Relaxed structures: Cr2Fe5

In Cr2Fe5, a fraction x of the Cr atoms was replaced by V. Every composition used one cell of 14 atoms with 4 of these sites, and the atoms and the lattice relaxed.

Cr2Fe5 (I4/mmm), spin-polarized, relaxed in PBEsol:
{"group": "I4/mmm", "cell": {"a": 2.817, "c": 19.292}, "sites": [["Cr", "4e", 0, 0, 0.2854], ["Fe", "2a", 0, 0, 0], ["Fe", "4e", 0, 0, 0.1438], ["Fe", "4e", 0, 0, 0.4282]]}

VCr3Fe10 (Amm2), spin-polarized, relaxed in r2SCAN (doubtful):
{"group": "Amm2", "cell": {"a": 4.06, "b": 4.062, "c": 20.203}, "sites": [["Cr", "2a", 0, 0, 0.7122], ["Cr", "2b", 0.5, 0, 0.212], ["Cr", "2b", 0.5, 0, 0.7826], ["Fe", "2a", 0, 0, 0.0003], ["Fe", "2a", 0, 0, 0.1414], ["Fe", "2a", 0, 0, 0.4303], ["Fe", "2a", 0, 0, 0.5705], ["Fe", "2a", 0, 0, 0.8592], ["Fe", "2b", 0.5, 0, 0.0706], ["Fe", "2b", 0.5, 0, 0.3592], ["Fe", "2b", 0.5, 0, 0.5004], ["Fe", "2b", 0.5, 0, 0.6394], ["Fe", "2b", 0.5, 0, 0.9278], ["V", "2a", 0, 0, 0.2942]]}

VCrFe5 (I4mm), spin-polarized, relaxed in PBEsol:
{"group": "I4mm", "cell": {"a": 2.832, "c": 19.454}, "sites": [["Cr", "2a", 0, 0, 0.2889], ["Fe", "2a", 0, 0, 0.143], ["Fe", "2a", 0, 0, 0.429], ["Fe", "2a", 0, 0, 0.5707], ["Fe", "2a", 0, 0, 0.8566], ["Fe", "2a", 0, 0, 0.9994], ["V", "2a", 0, 0, 0.7124]]}

VCrFe5 (I4mm), spin-polarized, relaxed in r2SCAN (doubtful):
{"group": "I4mm", "cell": {"a": 2.873, "c": 19.992}, "sites": [["Cr", "2a", 0, 0, 0.2877], ["Fe", "2a", 0, 0, 0.1422], ["Fe", "2a", 0, 0, 0.4295], ["Fe", "2a", 0, 0, 0.5713], ["Fe", "2a", 0, 0, 0.8583], ["Fe", "2a", 0, 0, 0.9997], ["V", "2a", 0, 0, 0.7113]]}

V3CrFe10 (Amm2), spin-polarized, relaxed in r2SCAN (doubtful):
{"group": "Amm2", "cell": {"a": 4.086, "b": 4.086, "c": 19.944}, "sites": [["Cr", "2a", 0, 0, 0.7121], ["Fe", "2a", 0, 0, 0.0003], ["Fe", "2a", 0, 0, 0.1417], ["Fe", "2a", 0, 0, 0.4292], ["Fe", "2a", 0, 0, 0.5703], ["Fe", "2a", 0, 0, 0.8587], ["Fe", "2b", 0.5, 0, 0.0701], ["Fe", "2b", 0.5, 0, 0.358], ["Fe", "2b", 0.5, 0, 0.5001], ["Fe", "2b", 0.5, 0, 0.6418], ["Fe", "2b", 0.5, 0, 0.9295], ["V", "2a", 0, 0, 0.2887], ["V", "2b", 0.5, 0, 0.2106], ["V", "2b", 0.5, 0, 0.7888]]}

V2Fe5 (I4/mmm), spin-polarized, relaxed in PBEsol:
{"group": "I4/mmm", "cell": {"a": 2.851, "c": 19.52}, "sites": [["Fe", "2a", 0, 0, 0], ["Fe", "4e", 0, 0, 0.1417], ["Fe", "4e", 0, 0, 0.4304], ["V", "4e", 0, 0, 0.2901]]}
